TiW5Si4 (P4/mmm)

TiW5Si4 was built from TiRu5Si4 (P4/mmm) by replacing Ru by W.

The geometry is from r2SCAN (our DFT code, 500 eV cutoff) under symmetry constraints. Values from the hybrid HSE06 (our DFT code), PBEsol (our DFT code) and the machine-learned potential MACE-MPA-0 follow a separate relaxation.

Computing times, on virtual CPUs of a shared AMD EPYC server
Method | k-points | One run
r2SCAN (our DFT code) | 11×11×2 | 41 s on 1 CPU
r2SCAN (VASP) | 11×11×2 | not given
PBEsol (our DFT code) | 11×11×2 | 28 s on 1 CPU
r2SCAN+D3(BJ)-ATM (our DFT code) | 11×11×2 | 34 s on 1 CPU
HSE06 (our DFT code) | 10×10×2 | 40 s on 4 CPUs
HSEsol (our DFT code) | 10×10×2 | 38 s on 4 CPUs
MACE-MPA-0 | n/a | under 1 s on 1 CPU
One run is the wall time to compute the 10-atom cell from scratch, at fixed geometry with those k-points, plus any analysis of its bands, orbitals and charges, which differs between methods.

A machine-learned potential finds that this structure, once disturbed, distorts and gains at least 10 meV per atom. HSE06 tends to make a metal's bands too wide and its moments too large, so a GGA is often nearer to measurement. The density of states is a broadened average over interpolated bands, and can be 20% or more from the value at the Fermi level itself.

The crystal is tetragonal (P4/mmm). Its primitive cell in extended XYZ format, in Å:
10
Lattice="3.2156 0 0 0 3.2156 0 0 0 13.9752" pbc="T T T"
Si 0 0 2.784
Si 0 0 11.191
Si 0 0 5.6
Si 0 0 8.375
Ti 0 0 0
W 1.608 1.608 6.988
W 1.608 1.608 1.523
W 1.608 1.608 12.452
W 1.608 1.608 4.177
W 1.608 1.608 9.798

At 0 K, PBEsol finds no imaginary vibration at the zone centre. In r2SCAN it is unstable against its elements.

Method | Formation energy (eV/atom) | Volume per atom (Å³) | Bulk modulus (GPa) | Density of states at E_F (states/eV per atom)
r2SCAN | 0.105 | 14.45 | n/a | 0.73
HSE06 | 0.116 | 14.41 | n/a | 0.57
PBEsol | −0.010 | 14.31 | 234 | 0.77
MACE-MPA-0 | −0.006 | 14.53 | 262 | n/a

It has no band gap in r2SCAN, and the states at the Fermi level are mainly W d. It has none in HSE06 or HSEsol either.